Relaxed structures: PdSe2

One point defect at a time was put into PdSe2: Se vacancy; Cu interstitial; Li interstitial. The perfect cell has 24 atoms. Its lattice was held, and the atoms relaxed.

A neutral Se vacancy in PdSe2 (Pbca), 24-atom cell, relaxed in rVV10:
23
Lattice="0 6.3356 6.3348 0 -6.3356 6.3348 6.3365 0 6.3348" pbc="T T T"
Se 0.776 0.685 2.417
Pd 3.139 -0.035 3.196
Se 0.727 -3.868 5.629
Se 0.693 2.421 5.614
Se 2.535 -0.633 5.697
Pd 3.134 -3.136 6.304
Pd 0.032 -0.029 6.299
Se 3.93 0.762 7.096
Se 0.647 0.686 8.738
Se 2.448 -2.474 8.755
Se 2.463 3.893 8.799
Pd 3.146 -0.025 9.535
Pd 6.325 3.157 9.492
Se 3.853 -3.932 10.149
Se 5.634 -0.707 10.228
Se 3.855 2.415 10.278
Se 2.58 -0.588 12.084
Pd 3.143 -3.135 12.649
Pd 0.033 -0.022 12.646
Se 5.586 -2.389 13.355
Se 5.571 3.815 13.355
Pd 6.321 3.152 15.822
Se 5.59 -0.719 16.531

A neutral Cu interstitial in PdSe2 (Pbca), 24-atom cell, relaxed in rVV10:
25
Lattice="0 6.3356 6.3348 0 -6.3356 6.3348 6.3365 0 6.3348" pbc="T T T"
Se 0.76 0.659 2.46
Pd 0.01 3.119 3.169
Se 2.081 -1.265 5.284
Se 0.683 -4.028 5.597
Cu 2.685 0.898 5.61
Se 0.679 2.371 5.571
Pd 0.025 6.262 6.35
Se 4.197 0.878 7.372
Se 2.424 -2.47 8.746
Se 0.717 0.638 8.776
Se 2.43 3.791 8.751
Pd 3.168 6.248 9.438
Pd 3.162 -0.061 9.54
Se 3.871 -3.899 10.234
Se 5.585 -0.807 10.202
Se 3.906 2.383 10.257
Se 2.441 -0.725 11.952
Pd 3.193 -3.044 12.692
Pd 6.288 -0.089 12.67
Pd 3.187 3.05 12.697
Se 5.641 -2.498 13.412
Se 3.907 0.675 13.402
Se 5.541 3.922 13.446
Pd 6.322 3.071 15.813
Se 5.596 -0.779 16.565

A neutral Li interstitial in PdSe2 (Pbca), 24-atom cell, relaxed in rVV10:
25
Lattice="0 6.3356 6.3348 0 -6.3356 6.3348 6.3365 0 6.3348" pbc="T T T"
Se 0.7 0.714 2.442
Se 0.656 -3.903 5.622
Se 2.383 -0.675 5.628
Se 0.69 2.455 5.6
Pd 3.143 3.157 6.335
Pd 3.03 -3.292 6.446
Se 3.878 0.704 7.038
Se 0.847 0.861 8.63
Se 2.42 -2.468 8.82
Se 2.44 3.892 8.787
Pd 6.311 -3.153 9.549
Pd 3.168 -0.059 9.502
Pd 6.304 3.184 9.498
Pd 3.172 6.329 9.509
Se 3.856 -3.888 10.232
Se 5.61 -0.713 10.204
Se 3.849 2.397 10.168
Li 4.441 4.461 11.366
Se 2.434 -0.741 11.957
Pd 6.264 -0.011 12.644
Pd 6.315 6.318 12.642
Se 5.581 -2.467 13.379
Se 3.855 0.67 13.393
Se 5.645 3.865 13.427
Se 5.785 -0.54 16.365
